Computed properties of LaTiSc2O6 (R32)

This crystal was modelled from LaBiFe2O6 (R32; itself made from LaAlO3 by substitution) by replacing Bi by Sb, then replacing Fe by Sc, then replacing Sb by Ti.

Structure relaxed by PBEsol in the program VASP. Relaxed separately: the machine-learned potential MACE-MPA-0.

Computing times, on virtual CPUs of a shared server
Method | k-points | One run
PBEsol (VASP) | 7×7×7 | 2.8 min on 4 CPUs
MACE-MPA-0 | n/a | under 1 s on 1 CPU
One run is the wall time to compute the 10-atom cell from scratch, at fixed geometry with those k-points, plus any analysis of its bands, orbitals and charges, which differs between methods.

A machine-learned potential finds that this structure, once disturbed, distorts and gains at least 91 meV per atom. The density of states is a broadened average over interpolated bands, and can be 20% or more from the value at the Fermi level itself. PBEsol often misses the gap of magnetic compounds like this one. The spins were started parallel, and another order may lie lower.

Formation energy (eV/atom): PBEsol gives −3.253, MACE-MPA-0 gives −3.344
Spin moment per atom (μB): PBEsol gives 0.10
Volume per atom (Å³): PBEsol gives 12.33, MACE-MPA-0 gives 12.60
Density of states at E_F (states/eV per atom): PBEsol gives 0.44

It has no band gap in PBEsol, and the states at the Fermi level are mainly Ti d.

At 0 K, MACE-MPA-0 finds it unstable, with imaginary vibration at the zone centre (down to 223i cm⁻¹).

{"space_group": "R32 (No. 155, hexagonal axes)", "abc_angstrom": [5.549, 5.549, 13.87], "angles": [90, 90, 120], "sites": [["O", "9d", 0, 0.351, 0], ["O", "9e", 0, 0.5904, 0.5], ["Sc", "6c", 0, 0, 0.2495], ["La", "3b", 0, 0, 0.5], ["Ti", "3a", 0, 0, 0]]}